Relaxed structures: Cu4InGa3O8

In Cu4InGa3O8, one Ga atom in 6 (site 1 of 3) was replaced by Al, Si or Sn. All runs used one cell of 32 atoms, in which the atoms and the lattice relaxed.

Al substituting for Ga (site 1 of 3) in Cu4InGa3O8 (P2/m), 1 in 6, relaxed in r2SCAN:
{"group": "C2/m", "cell": {"a": 10.564, "b": 6.059, "c": 12.593, "beta": 114.53}, "sites": [["Al", "2a", 0, 0, 0], ["Cu", "4i", 0.22, 0, 0.7556], ["Cu", "4i", 0.2227, 0.5, 0.7559], ["Cu", "8j", 0.048, 0.2462, 0.2463], ["Ga", "2b", 0, 0.5, 0], ["Ga", "4e", 0.25, 0.25, 0], ["Ga", "4i", 0.2498, 0.5, 0.4997], ["In", "4h", 0, 0.2501, 0.5], ["O", "4i", 0.143, 0, 0.5952], ["O", "4i", 0.1431, 0.5, 0.5952], ["O", "4i", 0.2027, 0, 0.0833], ["O", "4i", 0.2079, 0.5, 0.0834], ["O", "8j", 0.0384, 0.2427, 0.9152], ["O", "8j", 0.1302, 0.2498, 0.4077]]}

Al substituting for Ga (site 1 of 3) in Cu4InGa3O8 (P2/m), 1 in 6, relaxed in PBEsol:
{"group": "C2/m", "cell": {"a": 10.577, "b": 6.066, "c": 12.571, "beta": 114.62}, "sites": [["Al", "2a", 0, 0, 0], ["Cu", "4i", 0.2207, 0, 0.7557], ["Cu", "4i", 0.2232, 0.5, 0.7561], ["Cu", "8j", 0.0485, 0.2459, 0.2462], ["Ga", "2b", 0, 0.5, 0], ["Ga", "4e", 0.25, 0.25, 0], ["Ga", "4i", 0.2498, 0.5, 0.4998], ["In", "4h", 0, 0.2501, 0.5], ["O", "4i", 0.1432, 0, 0.5958], ["O", "4i", 0.1433, 0.5, 0.5958], ["O", "4i", 0.2028, 0, 0.0836], ["O", "4i", 0.2081, 0.5, 0.0839], ["O", "8j", 0.0382, 0.2425, 0.9148], ["O", "8j", 0.13, 0.2498, 0.4071]]}

Si substituting for Ga (site 1 of 3) in Cu4InGa3O8 (P2/m), 1 in 6, relaxed in r2SCAN:
{"group": "C2/m", "cell": {"a": 10.583, "b": 6.054, "c": 12.644, "beta": 114.32}, "sites": [["Cu", "4i", 0.2223, 0, 0.7571], ["Cu", "4i", 0.2287, 0.5, 0.7549], ["Cu", "8j", 0.0529, 0.2358, 0.2472], ["Ga", "2b", 0, 0.5, 0], ["Ga", "4e", 0.25, 0.25, 0], ["Ga", "4i", 0.249, 0.5, 0.4983], ["In", "4h", 0, 0.2495, 0.5], ["O", "4i", 0.143, 0.5, 0.5951], ["O", "4i", 0.1435, 0, 0.5968], ["O", "4i", 0.1906, 0, 0.082], ["O", "4i", 0.2052, 0.5, 0.0787], ["O", "8j", 0.0331, 0.2256, 0.9164], ["O", "8j", 0.1304, 0.2489, 0.4076], ["Si", "2a", 0, 0, 0]]}

Si substituting for Ga (site 1 of 3) in Cu4InGa3O8 (P2/m), 1 in 6, relaxed in PBEsol:
{"group": "C2/m", "cell": {"a": 10.606, "b": 6.066, "c": 12.613, "beta": 114.43}, "sites": [["Cu", "4i", 0.2229, 0, 0.7573], ["Cu", "4i", 0.2299, 0.5, 0.755], ["Cu", "8j", 0.0536, 0.2344, 0.247], ["Ga", "2b", 0, 0.5, 0], ["Ga", "4e", 0.25, 0.25, 0], ["Ga", "4i", 0.249, 0.5, 0.4982], ["In", "4h", 0, 0.2495, 0.5], ["O", "4i", 0.1432, 0.5, 0.5956], ["O", "4i", 0.1438, 0, 0.5975], ["O", "4i", 0.1908, 0, 0.0826], ["O", "4i", 0.2055, 0.5, 0.0796], ["O", "8j", 0.0328, 0.2256, 0.9158], ["O", "8j", 0.1301, 0.2487, 0.4071], ["Si", "2a", 0, 0, 0]]}

Sn substituting for Ga (site 1 of 3) in Cu4InGa3O8 (P2/m), 1 in 6, relaxed in r2SCAN:
{"group": "C2/m", "cell": {"a": 10.781, "b": 6.19, "c": 12.707, "beta": 114.78}, "sites": [["Cu", "4i", 0.2136, 0.5, 0.7516], ["Cu", "4i", 0.2213, 0, 0.7538], ["Cu", "8j", 0.0481, 0.26, 0.2504], ["Ga", "2b", 0, 0.5, 0], ["Ga", "4e", 0.25, 0.25, 0], ["Ga", "4i", 0.2497, 0, 0.4996], ["In", "4h", 0, 0.2494, 0.5], ["O", "4i", 0.1413, 0.5, 0.5924], ["O", "4i", 0.1423, 0, 0.5934], ["O", "4i", 0.208, 0.5, 0.0847], ["O", "4i", 0.2152, 0, 0.0868], ["O", "8j", 0.042, 0.2587, 0.9118], ["O", "8j", 0.1315, 0.2505, 0.4099], ["Sn", "2a", 0, 0, 0]]}

Sn substituting for Ga (site 1 of 3) in Cu4InGa3O8 (P2/m), 1 in 6, relaxed in PBEsol:
{"group": "C2/m", "cell": {"a": 10.798, "b": 6.199, "c": 12.677, "beta": 114.88}, "sites": [["Cu", "4i", 0.214, 0.5, 0.7516], ["Cu", "4i", 0.2216, 0, 0.754], ["Cu", "8j", 0.0484, 0.2605, 0.2503], ["Ga", "2b", 0, 0.5, 0], ["Ga", "4e", 0.25, 0.25, 0], ["Ga", "4i", 0.2496, 0, 0.4996], ["In", "4h", 0, 0.2494, 0.5], ["O", "4i", 0.1415, 0.5, 0.5929], ["O", "4i", 0.1425, 0, 0.594], ["O", "4i", 0.2082, 0.5, 0.0852], ["O", "4i", 0.216, 0, 0.0876], ["O", "8j", 0.0418, 0.2594, 0.9109], ["O", "8j", 0.1313, 0.2506, 0.4095], ["Sn", "2a", 0, 0, 0]]}
